Relaxed structures: GaAl2BN4

In GaAl2BN4, every Ga atom was replaced by Sc, Y or In. Each began in the structure of GaAl2BN4, and the atoms and the lattice relaxed within its symmetry.

GaAl2BN4 (P2/m), unstable to distortion according to a learned potential, relaxed in PBEsol (Quantum ESPRESSO):
{"group": "P2/m", "cell": {"a": 5.15, "b": 2.709, "c": 5.165, "beta": 114.79}, "sites": [["Al", "1b", 0, 0.5, 0], ["Al", "1d", 0.5, 0, 0], ["B", "1c", 0, 0, 0.5], ["Ga", "1h", 0.5, 0.5, 0.5], ["N", "2m", 0.271, 0, 0.2156], ["N", "2n", 0.2028, 0.5, 0.7106]]}

GaAl2BN4 (P2/m), unstable to distortion according to a learned potential, relaxed in r2SCAN (VASP):
{"group": "P2/m", "cell": {"a": 5.172, "b": 2.701, "c": 5.198, "beta": 115.54}, "sites": [["Al", "1b", 0, 0.5, 0], ["Al", "1d", 0.5, 0, 0], ["B", "1c", 0, 0, 0.5], ["Ga", "1h", 0.5, 0.5, 0.5], ["N", "2m", 0.2726, 0, 0.2127], ["N", "2n", 0.2039, 0.5, 0.7118]]}

GaAl2BN4 (P2/m), unstable to distortion according to a learned potential, relaxed in MS0 (VASP):
{"group": "P2/m", "cell": {"a": 5.184, "b": 2.688, "c": 5.207, "beta": 115.88}, "sites": [["Al", "1b", 0, 0.5, 0], ["Al", "1d", 0.5, 0, 0], ["B", "1c", 0, 0, 0.5], ["Ga", "1h", 0.5, 0.5, 0.5], ["N", "2m", 0.2744, 0, 0.213], ["N", "2n", 0.2019, 0.5, 0.7115]]}

ScAl2BN4 (P2/m), unstable to distortion according to a learned potential, relaxed in HSE06 (VASP):
{"group": "P2/m", "cell": {"a": 5.184, "b": 2.77, "c": 5.294, "beta": 113.92}, "sites": [["Al", "1b", 0, 0.5, 0], ["Al", "1d", 0.5, 0, 0], ["B", "1c", 0, 0, 0.5], ["N", "2m", 0.2639, 0, 0.1977], ["N", "2n", 0.1968, 0.5, 0.708], ["Sc", "1h", 0.5, 0.5, 0.5]]}

ScAl2BN4 (P2/m), unstable to distortion according to a learned potential, relaxed in PBEsol (Quantum ESPRESSO):
{"group": "P2/m", "cell": {"a": 5.174, "b": 2.78, "c": 5.268, "beta": 113.54}, "sites": [["Al", "1b", 0, 0.5, 0], ["Al", "1d", 0.5, 0, 0], ["B", "1c", 0, 0, 0.5], ["N", "2m", 0.2631, 0, 0.2011], ["N", "2n", 0.1969, 0.5, 0.7094], ["Sc", "1h", 0.5, 0.5, 0.5]]}

ScAl2BN4 (P2/m), unstable to distortion according to a learned potential, relaxed in r2SCAN (VASP):
{"group": "P2/m", "cell": {"a": 5.198, "b": 2.779, "c": 5.319, "beta": 114.08}, "sites": [["Al", "1b", 0, 0.5, 0], ["Al", "1d", 0.5, 0, 0], ["B", "1c", 0, 0, 0.5], ["N", "2m", 0.2641, 0, 0.1962], ["N", "2n", 0.1977, 0.5, 0.71], ["Sc", "1h", 0.5, 0.5, 0.5]]}

ScAl2BN4 (P2/m), unstable to distortion according to a learned potential, relaxed in MS0 (VASP):
{"group": "P2/m", "cell": {"a": 5.187, "b": 2.782, "c": 5.302, "beta": 113.59}, "sites": [["Al", "1b", 0, 0.5, 0], ["Al", "1d", 0.5, 0, 0], ["B", "1c", 0, 0, 0.5], ["N", "2m", 0.2627, 0, 0.1963], ["N", "2n", 0.1959, 0.5, 0.7083], ["Sc", "1h", 0.5, 0.5, 0.5]]}

YAl2BN4 (P2/m), unstable to distortion according to a learned potential, relaxed in PBEsol (Quantum ESPRESSO):
{"group": "P2/m", "cell": {"a": 5.286, "b": 2.845, "c": 5.572, "beta": 113.64}, "sites": [["Al", "1b", 0, 0.5, 0], ["Al", "1d", 0.5, 0, 0], ["B", "1c", 0, 0, 0.5], ["N", "2m", 0.2608, 0, 0.1761], ["N", "2n", 0.1836, 0.5, 0.706], ["Y", "1h", 0.5, 0.5, 0.5]]}

YAl2BN4 (P2/m), unstable to distortion according to a learned potential, relaxed in r2SCAN (VASP):
{"group": "P2/m", "cell": {"a": 5.303, "b": 2.844, "c": 5.619, "beta": 114.09}, "sites": [["Al", "1b", 0, 0.5, 0], ["Al", "1d", 0.5, 0, 0], ["B", "1c", 0, 0, 0.5], ["N", "2m", 0.2618, 0, 0.1729], ["N", "2n", 0.185, 0.5, 0.7069], ["Y", "1h", 0.5, 0.5, 0.5]]}

YAl2BN4 (P2/m), unstable to distortion according to a learned potential, relaxed in MS0 (VASP):
{"group": "P2/m", "cell": {"a": 5.297, "b": 2.843, "c": 5.594, "beta": 113.66}, "sites": [["Al", "1b", 0, 0.5, 0], ["Al", "1d", 0.5, 0, 0], ["B", "1c", 0, 0, 0.5], ["N", "2m", 0.2607, 0, 0.1738], ["N", "2n", 0.183, 0.5, 0.7052], ["Y", "1h", 0.5, 0.5, 0.5]]}

InAl2BN4 (P2/m), unstable to distortion according to a learned potential, relaxed in HSE06 (VASP):
{"group": "P2/m", "cell": {"a": 5.327, "b": 2.753, "c": 5.531, "beta": 115.71}, "sites": [["Al", "1b", 0, 0.5, 0], ["Al", "1d", 0.5, 0, 0], ["B", "1c", 0, 0, 0.5], ["In", "1h", 0.5, 0.5, 0.5], ["N", "2m", 0.2663, 0, 0.1796], ["N", "2n", 0.1928, 0.5, 0.703]]}

InAl2BN4 (P2/m), unstable to distortion according to a learned potential, relaxed in PBEsol (Quantum ESPRESSO):
{"group": "P2/m", "cell": {"a": 5.329, "b": 2.765, "c": 5.518, "beta": 115.34}, "sites": [["Al", "1b", 0, 0.5, 0], ["Al", "1d", 0.5, 0, 0], ["B", "1c", 0, 0, 0.5], ["In", "1h", 0.5, 0.5, 0.5], ["N", "2m", 0.2656, 0, 0.1814], ["N", "2n", 0.1921, 0.5, 0.7038]]}

InAl2BN4 (P2/m), unstable to distortion according to a learned potential, relaxed in r2SCAN (VASP):
{"group": "P2/m", "cell": {"a": 5.343, "b": 2.764, "c": 5.555, "beta": 115.86}, "sites": [["Al", "1b", 0, 0.5, 0], ["Al", "1d", 0.5, 0, 0], ["B", "1c", 0, 0, 0.5], ["In", "1h", 0.5, 0.5, 0.5], ["N", "2m", 0.2662, 0, 0.1786], ["N", "2n", 0.1937, 0.5, 0.7052]]}

InAl2BN4 (P2/m), unstable to distortion according to a learned potential, relaxed in MS0 (VASP):
{"group": "P2/m", "cell": {"a": 5.342, "b": 2.757, "c": 5.559, "beta": 115.69}, "sites": [["Al", "1b", 0, 0.5, 0], ["Al", "1d", 0.5, 0, 0], ["B", "1c", 0, 0, 0.5], ["In", "1h", 0.5, 0.5, 0.5], ["N", "2m", 0.2655, 0, 0.1768], ["N", "2n", 0.1922, 0.5, 0.7029]]}

ScAl2BN4 (P2/m), held on the lattice of GaAl2BN4, relaxed in HSE06 (VASP):
{"group": "P2/m", "cell": {"a": 5.153, "b": 2.692, "c": 5.178, "beta": 115.33}, "sites": [["Al", "1b", 0, 0.5, 0], ["Al", "1d", 0.5, 0, 0], ["B", "1c", 0, 0, 0.5], ["N", "2m", 0.2623, 0, 0.1969], ["N", "2n", 0.2007, 0.5, 0.7099], ["Sc", "1h", 0.5, 0.5, 0.5]]}

ScAl2BN4 (P2/m), held on the lattice of GaAl2BN4, relaxed in PBEsol (Quantum ESPRESSO):
{"group": "P2/m", "cell": {"a": 5.15, "b": 2.709, "c": 5.165, "beta": 114.79}, "sites": [["Al", "1b", 0, 0.5, 0], ["Al", "1d", 0.5, 0, 0], ["B", "1c", 0, 0, 0.5], ["N", "2m", 0.2618, 0, 0.2001], ["N", "2n", 0.2003, 0.5, 0.7109], ["Sc", "1h", 0.5, 0.5, 0.5]]}

ScAl2BN4 (P2/m), held on the lattice of GaAl2BN4, relaxed in r2SCAN (VASP):
{"group": "P2/m", "cell": {"a": 5.171, "b": 2.701, "c": 5.197, "beta": 115.52}, "sites": [["Al", "1b", 0, 0.5, 0], ["Al", "1d", 0.5, 0, 0], ["B", "1c", 0, 0, 0.5], ["N", "2m", 0.2624, 0, 0.1953], ["N", "2n", 0.2016, 0.5, 0.7117], ["Sc", "1h", 0.5, 0.5, 0.5]]}

ScAl2BN4 (P2/m), held on the lattice of GaAl2BN4, relaxed in MS0 (VASP):
{"group": "P2/m", "cell": {"a": 5.184, "b": 2.688, "c": 5.208, "beta": 115.88}, "sites": [["Al", "1b", 0, 0.5, 0], ["Al", "1d", 0.5, 0, 0], ["B", "1c", 0, 0, 0.5], ["N", "2m", 0.2621, 0, 0.1933], ["N", "2n", 0.2013, 0.5, 0.7098], ["Sc", "1h", 0.5, 0.5, 0.5]]}
